Relaxed structures: VRuO4

A uniaxial stress strained VRuO4 along [001]. Positive strain is tensile. Indices refer to the conventional cell of the ordered crystal (Cmmm). On the tetragonal axes of the simpler crystal in which Ru and V aren't told apart, [001] is of the type <001>. The atoms and the rest of the lattice relaxed, so that the only stress is the imposed one.

VRuO4 (Cmmm), -2.4% uniaxial strain along [001], relaxed in PBE (VASP):
{"group": "Cmmm", "cell": {"a": 6.621, "b": 6.724, "c": 2.732}, "sites": [["O", "4g", 0.2003, 0.5, 0], ["O", "4j", 0, 0.2158, 0.5], ["Ru", "2a", 0, 0, 0], ["V", "2c", 0, 0.5, 0.5]]}

VRuO4 (Cmmm), -1.2% uniaxial strain along [001], relaxed in PBE (VASP):
{"group": "Cmmm", "cell": {"a": 6.601, "b": 6.7, "c": 2.765}, "sites": [["O", "4g", 0.199, 0.5, 0], ["O", "4j", 0, 0.2149, 0.5], ["Ru", "2a", 0, 0, 0], ["V", "2c", 0, 0.5, 0.5]]}

VRuO4 (Cmmm), +1.2% uniaxial strain along [001], relaxed in PBE (VASP):
{"group": "Cmmm", "cell": {"a": 6.558, "b": 6.645, "c": 2.833}, "sites": [["O", "4g", 0.1968, 0.5, 0], ["O", "4j", 0, 0.213, 0.5], ["Ru", "2a", 0, 0, 0], ["V", "2c", 0, 0.5, 0.5]]}

VRuO4 (Cmmm), +2.4% uniaxial strain along [001], relaxed in PBE (VASP):
{"group": "Cmmm", "cell": {"a": 6.537, "b": 6.615, "c": 2.866}, "sites": [["O", "4g", 0.1959, 0.5, 0], ["O", "4j", 0, 0.2118, 0.5], ["Ru", "2a", 0, 0, 0], ["V", "2c", 0, 0.5, 0.5]]}

VRuO4 (Cmmm), +2.4% uniaxial strain along [001], other dimensions held, relaxed in PBE (VASP):
{"group": "Cmmm", "cell": {"a": 6.58, "b": 6.673, "c": 2.866}, "sites": [["O", "4g", 0.1957, 0.5, 0], ["O", "4j", 0, 0.2118, 0.5], ["Ru", "2a", 0, 0, 0], ["V", "2c", 0, 0.5, 0.5]]}
